Computed properties of Al3B2P4As (Cm)

The starting structure is that of AlP (F-43m), with 2/5 of the Al replaced by B and 1/5 of the P replaced by As in one ordered arrangement.

How was it computed?
Our DFT code relaxed the cell in HSE06, with our DFT code's soft PAW datasets, plane waves to 420 eV, Gaussian smearing of 0.02 eV. That geometry also served for the hybrid HISS+SOC (our DFT code). A copy was also relaxed with r2SCAN (our DFT code).

Computing times, on virtual CPUs of a shared AMD EPYC server
Method | k-points | One run
HSE06 (our DFT code) | 7×4×3 | 83 s on 2 CPUs
HSE06 (VASP) | 4×3×2 | not given
r2SCAN (our DFT code) | 7×4×3 | 66 s on 1 CPU
r2SCAN-L (VASP) | 7×4×3 | not given
r2SCAN+D3(BJ) (our DFT code) | 7×4×3 | 35 s on 1 CPU
HISS+SOC (our DFT code) | 4×3×2 | 3.7 min on 2 CPUs
One run is the wall time to compute the 10-atom cell from scratch, at fixed geometry with those k-points, plus any analysis of its bands, orbitals and charges, which differs between methods. Semilocal runs correct the energies, forces and stresses of HSE06 (VASP) and HISS+SOC (our DFT code) for a coarse k-mesh, and a single run's time leaves them out.

The formation energy's elemental references include orthorhombic P. HISS is a doubly range-separated hybrid on PBE, with exact exchange only at middle range.

Where are the atoms?
The crystal is monoclinic (Cm). Its primitive cell in POSCAR format:
Al3B2P4As
1.0
0 -3.5744 0
-6.092 1.7872 -0.0366
-1.7085 1.7872 -7.7896
B Al P As
2 3 4 1
Direct
0.0025 0.9842 0.0208
0.5985 0.8136 0.3833
0.2001 0.6188 0.7815
0.4015 0.1884 0.6145
0.8076 0.405 0.2102
0.4212 0.9484 0.8939
0.5925 0.5821 0.6028
0.7803 0.1074 0.4532
0.0166 0.7806 0.2527
0.1793 0.3216 0.0371

What does the calculation predict?
Property | Method and value
Band gap (eV) | HSE06 gives 1.23, r2SCAN gives 0.93, HISS+SOC gives 1.57
Formation energy (eV/atom) | HSE06 gives −0.393, r2SCAN gives −0.399
Volume per atom (Å³) | HSE06 gives 16.94, r2SCAN gives 17.06

In HSE06 the gap is indirect; the valence edge is mainly As p and P p; the conduction edge is mainly Al p and P s. PBEsol in our DFT code disagrees on the band gap, giving 0.40 eV. PBEsol+D3(BJ) in the program VASP disagrees on the band gap, giving 0.47 eV.

What is known of its stability?
At 0 K, PBEsol in our DFT code finds no imaginary vibration at the zone centre.